Crystal record: NaCa2AsO (P4/mmm)

This crystal was derived from NaCa2SbO (P4/mmm) by replacing Sb by As.

VASP relaxed the cell in HSE06, with PBE PAW potentials (O, Na_pv, Ca_sv, As), a 520 eV cutoff, Gaussian smearing of 0.02 eV, 25% exact exchange screened at 0.2 1/Å, and energies, forces and stresses corrected to twice the k-points along each axis by r2SCAN's change. A copy was also relaxed with r2SCAN (VASP) and the machine-learned potential MACE-MPA-0+D3(BJ).

Computing times, on virtual CPUs of a shared Intel Xeon server
Method | k-points | One run
HSE06 (VASP) | 5×5×5 | 7.1 min on 12 CPUs
r2SCAN (VASP) | 6×6×6 | 87 s on 1 CPU
r2SCAN+D3(BJ) (VASP) | 6×6×6 | 2.2 min on 1 CPU
mBEEF (VASP) | 6×6×6 | 1.8 min on 1 CPU
DD-RSH-CAM (VASP) | 3×3×3 | 2.4 min on 1 CPU
MACE-MPA-0+D3(BJ) | n/a | under 1 s on 1 CPU
One run is the wall time to compute the 5-atom cell from scratch, at fixed geometry with those k-points, plus any analysis of its bands, orbitals and charges, which differs between methods. One run of DD-RSH-CAM (VASP) leaves out the run for its permittivity. Semilocal runs correct the energies, forces and stresses of HSE06 (VASP) for a coarse k-mesh, and a single run's time leaves them out.

Property | HSE06 | r2SCAN | MACE-MPA-0+D3(BJ)
Band gap (eV) | 1.70 | 1.30 | n/a
Formation energy (eV/atom) | −1.745 | −1.889 | −1.806
Volume per atom (Å³) | 19.52 | 19.44 | 19.18
Bulk modulus (GPa) | n/a | n/a | 64
Harmonic-mean electron mass (m_e) | n/a | 0.258 | n/a
Harmonic-mean hole mass (m_e) | n/a | 0.24 | n/a

In HSE06 the gap is direct; the valence edge is mainly As p; the conduction edge is mainly Ca d. Local-orbital LDA in the program SIESTA disagrees on the band gap, giving 0.75 eV. All-electron LDA in the program Elk disagrees on the band gap, giving 0.81 eV.

At 0 K, PBEsol in the program Quantum ESPRESSO finds no imaginary vibration at the zone centre, though MACE-MPA-0+D3(BJ) finds it unstable, with imaginary vibration in a supercell of 80 atoms (down to 53i cm⁻¹).

The crystal is tetragonal (P4/mmm). Its primitive cell in POSCAR format:
NaCa2AsO
1.0
4.6804 0 0
0 4.6804 0
0 0 4.4548
O Na Ca As
1 1 2 1
Direct
0 0 0.5
0 0 0
0 0.5 0.5
0.5 0 0.5
0.5 0.5 0